Relaxed structures: Ta2NbIr

The amount of Pd in Ta2NbIr was varied, by putting it in place of one Ir atom in cells of 32 and 16 atoms. In each cell the atoms and the lattice relaxed.

Pd substituting for Ir in Ta2NbIr (Fm-3m), 12.5% Pd, relaxed in r2SCAN (VASP):
{"group": "Fm-3m", "cell": {"a": 12.892}, "sites": [["Ir", "4a", 0, 0, 0], ["Ir", "24d", 0, 0.25, 0.25], ["Nb", "8c", 0.25, 0.25, 0.25], ["Nb", "24e", 0, 0, 0.2505], ["Pd", "4b", 0, 0, 0.5], ["Ta", "32f", 0.1248, 0.1248, 0.1248], ["Ta", "32f", 0.1261, 0.1261, 0.3739]]}

Pd substituting for Ir in Ta2NbIr (Fm-3m), 12.5% Pd, relaxed in PBEsol (GPAW):
{"group": "Fm-3m", "cell": {"a": 12.812}, "sites": [["Ir", "4a", 0, 0, 0], ["Ir", "24d", 0, 0.25, 0.25], ["Nb", "8c", 0.25, 0.25, 0.25], ["Nb", "24e", 0, 0, 0.2505], ["Pd", "4b", 0, 0, 0.5], ["Ta", "32f", 0.1248, 0.1248, 0.1248], ["Ta", "32f", 0.126, 0.126, 0.374]]}

Pd substituting for Ir in Ta2NbIr (Fm-3m), 25% Pd, relaxed in r2SCAN (VASP):
{"group": "Pm-3m", "cell": {"a": 6.453}, "sites": [["Ir", "3d", 0, 0, 0.5], ["Nb", "1a", 0, 0, 0], ["Nb", "3c", 0, 0.5, 0.5], ["Pd", "1b", 0.5, 0.5, 0.5], ["Ta", "8g", 0.2483, 0.2483, 0.2483]]}

Pd substituting for Ir in Ta2NbIr (Fm-3m), 25% Pd, relaxed in PBEsol (GPAW):
{"group": "Pm-3m", "cell": {"a": 6.411}, "sites": [["Ir", "3d", 0, 0, 0.5], ["Nb", "1a", 0, 0, 0], ["Nb", "3c", 0, 0.5, 0.5], ["Pd", "1b", 0.5, 0.5, 0.5], ["Ta", "8g", 0.2484, 0.2484, 0.2484]]}
